BaRuGa3 (I4mm)

This crystal was built from BaRhGa3 (I4mm) by replacing Rh by Ru.

How was it computed?
Our DFT code relaxed the cell in r2SCAN, with our DFT code's soft PAW datasets, plane waves to 500 eV, Gaussian smearing of 0.1 eV. A copy was also relaxed with PBEsol (our DFT code).

Computing times, on virtual CPUs of a shared AMD EPYC server
Method | k-points | One run
r2SCAN (our DFT code) | 9×9×9 | 74 s on 1 CPU
PBEsol (our DFT code) | 9×9×9 | 45 s on 1 CPU
LAK (VASP) | 9×9×9 | not given
PBEsol+DMFT (w2dynamics) | 10×10×10 | not given
One run is the wall time to compute the 5-atom cell from scratch, at fixed geometry with those k-points, plus any analysis of its bands, orbitals and charges, which differs between methods. DMFT's k-points and times are for primitive cells, which can have fewer atoms, and one run covers its bands and all the iterations of its loop.

A machine-learned potential finds that this structure, once disturbed, distorts and gains at least 13 meV per atom. The plasma energy is the unscreened one, from the bands' slopes on the Fermi surface, which was sampled on a fine grid of its own, and not on the k-mesh. It is not the plasmon's energy, which is shifted by transitions between bands. Among metals that have been measured, Drude fits to optical data mostly come within 10% of such values for simple and noble metals. They are up to about 40% lower for transition metals and their compounds, and lower still for strongly correlated ones. The mean over directions is a root mean square. The product ρλ of resistivity and mean free path follows from the Fermi surface alone, which was sampled on a fine grid of its own, and not on the k-mesh. It assumes one mean free path λ for all electrons, and gives neither ρ nor λ by itself. The smaller it is, the less resistivity a thin film's or wire's surfaces add. As a guide to real films it is rough: among metals that have been measured, fits to resistivity against thickness match it for some, and are larger for most, at times tenfold. The mean over directions is a harmonic one.

Where are the atoms?
The crystal is tetragonal, I4mm (No. 107), with a = 4.845 Å, c = 10.000 Å. Its sites are Ga 2a (0, 0, 0.433), 4b (0, 1/2, 0.218); Ru 2a (0, 0, 0.669); Ba 2a (0, 0, 0.984).

What is known of its stability?
At 0 K, PBEsol finds no imaginary vibration at the zone centre, though the machine-learned potential MACE-MPA-0 finds a vibration that is very soft or unstable.

What does the calculation predict?
Property | r2SCAN | PBEsol
Formation energy (eV/atom) | −0.301 | −0.261
Volume per atom (Å³) | 23.47 | 22.21
Drude plasma energy (mean over directions), in eV | 2.94 | 3.07
Resistivity times mean free path, ρλ (mean over directions), in 10⁻¹⁶ Ω m² | 25.1 | 21.7

It has no band gap in r2SCAN, and the states at the Fermi level are mainly Ga p and Ru d. LAK in the program VASP disagrees on the volume per atom, giving 26.35 Å³. Dynamical mean-field theory (PBEsol+DMFT in w2dynamics; U = 4.7 eV and J = 0.62 eV on Ru d) describes the paramagnet at 600 K. Such results depend on U and J. The paramagnet is a Fermi liquid. It has a mass enhancement of 1.1 and no large unscreened d moment.